Relaxed structures: C20H14S2

Hydrostatic pressure was applied to C20H14S2. The atoms and the lattice relaxed at each pressure.

C20H14S2 (P21/c), relaxed in HSE06+D3 (VASP):
{"group": "P2_1/c", "cell": {"a": 14.12, "b": 7.506, "c": 7.006, "beta": 99.59}, "sites": [["C", "4e", 0.0425, 0.544, 0.1913], ["C", "4e", 0.0544, 0.0803, 0.3743], ["C", "4e", 0.0867, 0.5878, 0.3815], ["C", "4e", 0.0987, 0.0388, 0.5617], ["C", "4e", 0.182, 0.5514, 0.4431], ["C", "4e", 0.1974, 0.0752, 0.6275], ["C", "4e", 0.2372, 0.0309, 0.8124], ["C", "4e", 0.2398, 0.5866, 0.6276], ["C", "4e", 0.3325, 0.5372, 0.6392], ["C", "4e", 0.4108, 0.5563, 0.8078], ["H", "4e", 0.0445, 0.6511, 0.4779], ["H", "4e", 0.0962, 0.1429, 0.2764], ["H", "4e", 0.2121, 0.6478, 0.7467], ["H", "4e", 0.2393, 0.1371, 0.5293], ["H", "4e", 0.3811, 0.6031, 0.933], ["H", "4e", 0.4472, 0.0702, 0.3452], ["H", "4e", 0.4651, 0.6519, 0.7791], ["S", "4e", 0.3556, 0.0582, 0.9242]]}

C20H14S2 (P21/c), relaxed in rVV10 (our DFT code):
{"group": "P2_1/c", "cell": {"a": 13.764, "b": 7.315, "c": 7.089, "beta": 98.86}, "sites": [["C", "4e", 0.0415, 0.5445, 0.1912], ["C", "4e", 0.0582, 0.0813, 0.3757], ["C", "4e", 0.0848, 0.5887, 0.3807], ["C", "4e", 0.1017, 0.0394, 0.5629], ["C", "4e", 0.1831, 0.5518, 0.4442], ["C", "4e", 0.2032, 0.0763, 0.6302], ["C", "4e", 0.2399, 0.5882, 0.6282], ["C", "4e", 0.2419, 0.0317, 0.8152], ["C", "4e", 0.3361, 0.5387, 0.644], ["C", "4e", 0.4142, 0.5584, 0.8139], ["H", "4e", 0.0398, 0.6529, 0.4759], ["H", "4e", 0.1028, 0.1445, 0.279], ["H", "4e", 0.2089, 0.6501, 0.7454], ["H", "4e", 0.2481, 0.1386, 0.5334], ["H", "4e", 0.3814, 0.6089, 0.9358], ["H", "4e", 0.4505, 0.0728, 0.3539], ["H", "4e", 0.4718, 0.6553, 0.7876], ["S", "4e", 0.3642, 0.0597, 0.9297]]}

C20H14S2 (P21/c), relaxed in r2SCAN+D3(BJ) (our DFT code):
{"group": "P2_1/c", "cell": {"a": 14.077, "b": 7.305, "c": 6.94, "beta": 99.25}, "sites": [["C", "4e", 0.0425, 0.543, 0.1938], ["C", "4e", 0.055, 0.0798, 0.3707], ["C", "4e", 0.0867, 0.5862, 0.3857], ["C", "4e", 0.0993, 0.0392, 0.5603], ["C", "4e", 0.1827, 0.5497, 0.4465], ["C", "4e", 0.1984, 0.0759, 0.6248], ["C", "4e", 0.2382, 0.0322, 0.8121], ["C", "4e", 0.2404, 0.5855, 0.632], ["C", "4e", 0.3339, 0.5369, 0.6428], ["C", "4e", 0.4124, 0.5575, 0.8117], ["H", "4e", 0.0442, 0.6493, 0.4845], ["H", "4e", 0.097, 0.1419, 0.2703], ["H", "4e", 0.2122, 0.6465, 0.7531], ["H", "4e", 0.2406, 0.137, 0.524], ["H", "4e", 0.3824, 0.6035, 0.9389], ["H", "4e", 0.4501, 0.0715, 0.3476], ["H", "4e", 0.466, 0.6577, 0.7825], ["S", "4e", 0.3579, 0.0592, 0.9232]]}

C20H14S2 (P21/c), at 1 GPa, relaxed in HSE06+D3 (VASP):
{"group": "P2_1/c", "cell": {"a": 13.758, "b": 7.215, "c": 6.933, "beta": 98.79}, "sites": [["C", "4e", 0.0424, 0.5436, 0.1928], ["C", "4e", 0.0568, 0.0805, 0.3716], ["C", "4e", 0.0865, 0.5874, 0.3846], ["C", "4e", 0.1011, 0.0393, 0.5606], ["C", "4e", 0.184, 0.5505, 0.4454], ["C", "4e", 0.2023, 0.0759, 0.6253], ["C", "4e", 0.2418, 0.032, 0.8122], ["C", "4e", 0.2419, 0.5864, 0.6313], ["C", "4e", 0.3371, 0.5375, 0.6418], ["C", "4e", 0.4159, 0.5586, 0.8118], ["H", "4e", 0.0425, 0.6512, 0.483], ["H", "4e", 0.1002, 0.1431, 0.2712], ["H", "4e", 0.2123, 0.6476, 0.7522], ["H", "4e", 0.2461, 0.1372, 0.5248], ["H", "4e", 0.3834, 0.597, 0.9401], ["H", "4e", 0.4572, 0.0696, 0.3432], ["H", "4e", 0.4684, 0.6664, 0.7871], ["S", "4e", 0.3627, 0.0588, 0.9241]]}

C20H14S2 (P21/c), at 1 GPa, relaxed in rVV10 (our DFT code):
{"group": "P2_1/c", "cell": {"a": 13.519, "b": 7.076, "c": 7.022, "beta": 98.34}, "sites": [["C", "4e", 0.0417, 0.5442, 0.1925], ["C", "4e", 0.0597, 0.0812, 0.373], ["C", "4e", 0.0851, 0.5884, 0.3834], ["C", "4e", 0.1036, 0.0395, 0.5617], ["C", "4e", 0.1849, 0.551, 0.446], ["C", "4e", 0.2068, 0.0763, 0.6277], ["C", "4e", 0.2419, 0.5876, 0.6314], ["C", "4e", 0.2455, 0.0324, 0.8146], ["C", "4e", 0.3399, 0.5388, 0.646], ["C", "4e", 0.4182, 0.5595, 0.8175], ["H", "4e", 0.039, 0.6529, 0.4805], ["H", "4e", 0.1054, 0.1444, 0.274], ["H", "4e", 0.2096, 0.649, 0.7504], ["H", "4e", 0.253, 0.1379, 0.5287], ["H", "4e", 0.3827, 0.6, 0.9427], ["H", "4e", 0.4592, 0.073, 0.3508], ["H", "4e", 0.4734, 0.6688, 0.7962], ["S", "4e", 0.3697, 0.06, 0.9289]]}

C20H14S2 (P21/c), at 1 GPa, relaxed in r2SCAN+D3(BJ) (our DFT code):
{"group": "P2_1/c", "cell": {"a": 13.684, "b": 7.052, "c": 6.905, "beta": 98.6}, "sites": [["C", "4e", 0.0424, 0.543, 0.1943], ["C", "4e", 0.0575, 0.0801, 0.3694], ["C", "4e", 0.0866, 0.5865, 0.3869], ["C", "4e", 0.102, 0.0395, 0.5598], ["C", "4e", 0.1849, 0.5492, 0.4476], ["C", "4e", 0.2037, 0.0763, 0.6238], ["C", "4e", 0.2426, 0.5853, 0.634], ["C", "4e", 0.2432, 0.033, 0.8124], ["C", "4e", 0.339, 0.537, 0.6448], ["C", "4e", 0.4177, 0.5583, 0.8156], ["H", "4e", 0.0422, 0.6504, 0.4865], ["H", "4e", 0.1014, 0.1426, 0.2679], ["H", "4e", 0.2125, 0.6462, 0.756], ["H", "4e", 0.248, 0.1372, 0.522], ["H", "4e", 0.3844, 0.5937, 0.9449], ["H", "4e", 0.4604, 0.0716, 0.3445], ["H", "4e", 0.4696, 0.6711, 0.7931], ["S", "4e", 0.3656, 0.0599, 0.9242]]}

C20H14S2 (P21/c), at 2 GPa, relaxed in HSE06+D3 (VASP):
{"group": "P2_1/c", "cell": {"a": 13.43, "b": 7.044, "c": 6.917, "beta": 98.23}, "sites": [["C", "4e", 0.0418, 0.5441, 0.193], ["C", "4e", 0.0594, 0.0816, 0.3722], ["C", "4e", 0.0852, 0.5887, 0.3852], ["C", "4e", 0.1032, 0.0398, 0.5616], ["C", "4e", 0.1846, 0.5513, 0.4471], ["C", "4e", 0.2064, 0.0769, 0.6275], ["C", "4e", 0.2421, 0.5886, 0.6335], ["C", "4e", 0.2452, 0.0325, 0.815], ["C", "4e", 0.3397, 0.5395, 0.6456], ["C", "4e", 0.4183, 0.5616, 0.8172], ["H", "4e", 0.0393, 0.6537, 0.4829], ["H", "4e", 0.1047, 0.1455, 0.2723], ["H", "4e", 0.2105, 0.6507, 0.7538], ["H", "4e", 0.2522, 0.1391, 0.5275], ["H", "4e", 0.3834, 0.6029, 0.9437], ["H", "4e", 0.4596, 0.0701, 0.3509], ["H", "4e", 0.473, 0.6708, 0.7935], ["S", "4e", 0.368, 0.059, 0.9287]]}

C20H14S2 (P21/c), at 2 GPa, relaxed in rVV10 (our DFT code):
{"group": "P2_1/c", "cell": {"a": 13.398, "b": 6.923, "c": 6.948, "beta": 97.89}, "sites": [["C", "4e", 0.0419, 0.5438, 0.1939], ["C", "4e", 0.0604, 0.081, 0.3702], ["C", "4e", 0.0855, 0.5882, 0.3861], ["C", "4e", 0.1045, 0.0396, 0.5603], ["C", "4e", 0.1861, 0.5504, 0.4476], ["C", "4e", 0.2087, 0.0764, 0.625], ["C", "4e", 0.2431, 0.5876, 0.6341], ["C", "4e", 0.2474, 0.033, 0.8137], ["C", "4e", 0.3421, 0.5392, 0.6473], ["C", "4e", 0.4202, 0.5608, 0.8201], ["H", "4e", 0.039, 0.653, 0.4852], ["H", "4e", 0.1064, 0.1441, 0.2688], ["H", "4e", 0.2103, 0.6486, 0.7552], ["H", "4e", 0.2554, 0.1375, 0.5237], ["H", "4e", 0.3836, 0.5965, 0.9476], ["H", "4e", 0.4636, 0.0726, 0.3503], ["H", "4e", 0.4741, 0.6767, 0.8011], ["S", "4e", 0.3725, 0.0601, 0.9274]]}

C20H14S2 (P21/c), at 2 GPa, relaxed in r2SCAN+D3(BJ) (our DFT code):
{"group": "P2_1/c", "cell": {"a": 13.547, "b": 6.885, "c": 6.837, "beta": 98.16}, "sites": [["C", "4e", 0.0425, 0.5428, 0.1957], ["C", "4e", 0.0584, 0.08, 0.367], ["C", "4e", 0.0867, 0.5864, 0.3896], ["C", "4e", 0.103, 0.0396, 0.5588], ["C", "4e", 0.1859, 0.5487, 0.4496], ["C", "4e", 0.2057, 0.0765, 0.6219], ["C", "4e", 0.2436, 0.5855, 0.6372], ["C", "4e", 0.2451, 0.0337, 0.8122], ["C", "4e", 0.3409, 0.5375, 0.6471], ["C", "4e", 0.4194, 0.5592, 0.8194], ["H", "4e", 0.0418, 0.6508, 0.4909], ["H", "4e", 0.1027, 0.1425, 0.2633], ["H", "4e", 0.2127, 0.6462, 0.7609], ["H", "4e", 0.2506, 0.1369, 0.518], ["H", "4e", 0.3849, 0.5932, 0.9499], ["H", "4e", 0.463, 0.073, 0.3473], ["H", "4e", 0.4713, 0.6761, 0.7985], ["S", "4e", 0.3685, 0.0602, 0.9239]]}

C20H14S2 (P21/c), at 3 GPa, relaxed in HSE06+D3 (VASP):
{"group": "P2_1/c", "cell": {"a": 13.263, "b": 6.902, "c": 6.877, "beta": 97.79}, "sites": [["C", "4e", 0.0416, 0.5441, 0.1938], ["C", "4e", 0.0606, 0.0818, 0.3709], ["C", "4e", 0.0849, 0.5891, 0.3866], ["C", "4e", 0.1044, 0.0399, 0.5612], ["C", "4e", 0.1853, 0.5511, 0.4485], ["C", "4e", 0.2086, 0.0772, 0.6266], ["C", "4e", 0.2426, 0.5888, 0.6356], ["C", "4e", 0.2472, 0.0331, 0.8153], ["C", "4e", 0.3414, 0.5394, 0.6475], ["C", "4e", 0.4199, 0.5611, 0.8203], ["H", "4e", 0.0381, 0.6548, 0.4852], ["H", "4e", 0.1067, 0.146, 0.2699], ["H", "4e", 0.21, 0.651, 0.7568], ["H", "4e", 0.2555, 0.1392, 0.5256], ["H", "4e", 0.3835, 0.5998, 0.9478], ["H", "4e", 0.4623, 0.0725, 0.3521], ["H", "4e", 0.4746, 0.6746, 0.7989], ["S", "4e", 0.3711, 0.0599, 0.9293]]}

C20H14S2 (P21/c), at 3 GPa, relaxed in rVV10 (our DFT code):
{"group": "P2_1/c", "cell": {"a": 13.304, "b": 6.804, "c": 6.893, "beta": 97.56}, "sites": [["C", "4e", 0.0421, 0.5436, 0.1948], ["C", "4e", 0.0609, 0.0811, 0.3681], ["C", "4e", 0.0858, 0.5881, 0.3881], ["C", "4e", 0.1053, 0.0398, 0.5593], ["C", "4e", 0.1869, 0.5499, 0.4488], ["C", "4e", 0.21, 0.0768, 0.6231], ["C", "4e", 0.244, 0.5874, 0.6362], ["C", "4e", 0.2488, 0.0337, 0.8131], ["C", "4e", 0.3436, 0.5391, 0.6484], ["C", "4e", 0.4216, 0.5609, 0.8223], ["H", "4e", 0.0389, 0.6534, 0.4886], ["H", "4e", 0.1072, 0.1443, 0.2651], ["H", "4e", 0.2108, 0.6486, 0.7586], ["H", "4e", 0.2572, 0.1374, 0.5201], ["H", "4e", 0.384, 0.5933, 0.9514], ["H", "4e", 0.4664, 0.0733, 0.3502], ["H", "4e", 0.4747, 0.6814, 0.8051], ["S", "4e", 0.3744, 0.0611, 0.9267]]}

C20H14S2 (P21/c), at 3 GPa, relaxed in r2SCAN+D3(BJ) (our DFT code):
{"group": "P2_1/c", "cell": {"a": 13.407, "b": 6.765, "c": 6.793, "beta": 97.78}, "sites": [["C", "4e", 0.0425, 0.5427, 0.1964], ["C", "4e", 0.0593, 0.0801, 0.3654], ["C", "4e", 0.0867, 0.5866, 0.3912], ["C", "4e", 0.104, 0.0398, 0.5581], ["C", "4e", 0.1867, 0.5485, 0.4506], ["C", "4e", 0.2076, 0.0767, 0.6205], ["C", "4e", 0.2443, 0.5857, 0.639], ["C", "4e", 0.247, 0.0342, 0.812], ["C", "4e", 0.3426, 0.5379, 0.6484], ["C", "4e", 0.421, 0.56, 0.8219], ["H", "4e", 0.0411, 0.6514, 0.4935], ["H", "4e", 0.1042, 0.1427, 0.2604], ["H", "4e", 0.2127, 0.6465, 0.7637], ["H", "4e", 0.2533, 0.1367, 0.5153], ["H", "4e", 0.3852, 0.5916, 0.9532], ["H", "4e", 0.4658, 0.0736, 0.3484], ["H", "4e", 0.4728, 0.6808, 0.803], ["S", "4e", 0.3712, 0.0606, 0.9238]]}

C20H14S2 (P21/c), at 4 GPa, relaxed in HSE06+D3 (VASP):
{"group": "P2_1/c", "cell": {"a": 13.129, "b": 6.784, "c": 6.846, "beta": 97.51}, "sites": [["C", "4e", 0.0416, 0.5441, 0.1943], ["C", "4e", 0.0615, 0.0821, 0.3699], ["C", "4e", 0.0848, 0.5894, 0.3877], ["C", "4e", 0.1054, 0.0403, 0.5608], ["C", "4e", 0.186, 0.5509, 0.4493], ["C", "4e", 0.2106, 0.0776, 0.6259], ["C", "4e", 0.2432, 0.5891, 0.6371], ["C", "4e", 0.249, 0.0336, 0.8154], ["C", "4e", 0.3431, 0.5399, 0.6488], ["C", "4e", 0.4213, 0.562, 0.8228], ["H", "4e", 0.0373, 0.6558, 0.4868], ["H", "4e", 0.1083, 0.1464, 0.268], ["H", "4e", 0.2098, 0.6513, 0.7589], ["H", "4e", 0.2582, 0.1394, 0.524], ["H", "4e", 0.3835, 0.5991, 0.9505], ["H", "4e", 0.4646, 0.0734, 0.3538], ["H", "4e", 0.4761, 0.6787, 0.8033], ["S", "4e", 0.3738, 0.06, 0.9297]]}

C20H14S2 (P21/c), at 4 GPa, relaxed in rVV10 (our DFT code):
{"group": "P2_1/c", "cell": {"a": 13.229, "b": 6.706, "c": 6.846, "beta": 97.28}, "sites": [["C", "4e", 0.0422, 0.5434, 0.1957], ["C", "4e", 0.0613, 0.081, 0.3664], ["C", "4e", 0.086, 0.588, 0.3897], ["C", "4e", 0.1058, 0.04, 0.5584], ["C", "4e", 0.1875, 0.5494, 0.4498], ["C", "4e", 0.2111, 0.077, 0.6214], ["C", "4e", 0.2446, 0.5874, 0.6379], ["C", "4e", 0.2499, 0.0344, 0.8126], ["C", "4e", 0.3448, 0.5392, 0.6493], ["C", "4e", 0.4226, 0.5616, 0.824], ["H", "4e", 0.0389, 0.6536, 0.4915], ["H", "4e", 0.1078, 0.1443, 0.2619], ["H", "4e", 0.2111, 0.6485, 0.7615], ["H", "4e", 0.2587, 0.1371, 0.5169], ["H", "4e", 0.3844, 0.5923, 0.9541], ["H", "4e", 0.4684, 0.0736, 0.3508], ["H", "4e", 0.4754, 0.6853, 0.8078], ["S", "4e", 0.376, 0.0617, 0.9259]]}

C20H14S2 (P21/c), at 4 GPa, relaxed in r2SCAN+D3(BJ) (our DFT code):
{"group": "P2_1/c", "cell": {"a": 13.295, "b": 6.666, "c": 6.759, "beta": 97.47}, "sites": [["C", "4e", 0.0425, 0.5426, 0.1969], ["C", "4e", 0.06, 0.0802, 0.3642], ["C", "4e", 0.0867, 0.5867, 0.3923], ["C", "4e", 0.1048, 0.04, 0.5575], ["C", "4e", 0.1873, 0.5482, 0.4515], ["C", "4e", 0.2092, 0.077, 0.6195], ["C", "4e", 0.2449, 0.5859, 0.6404], ["C", "4e", 0.2484, 0.0348, 0.8118], ["C", "4e", 0.344, 0.5382, 0.6493], ["C", "4e", 0.4223, 0.5607, 0.8238], ["H", "4e", 0.0406, 0.652, 0.4954], ["H", "4e", 0.1054, 0.143, 0.2582], ["H", "4e", 0.2127, 0.6468, 0.7658], ["H", "4e", 0.2555, 0.1368, 0.5133], ["H", "4e", 0.3854, 0.5904, 0.9557], ["H", "4e", 0.468, 0.0739, 0.3492], ["H", "4e", 0.4738, 0.6848, 0.8064], ["S", "4e", 0.3734, 0.0611, 0.9237]]}
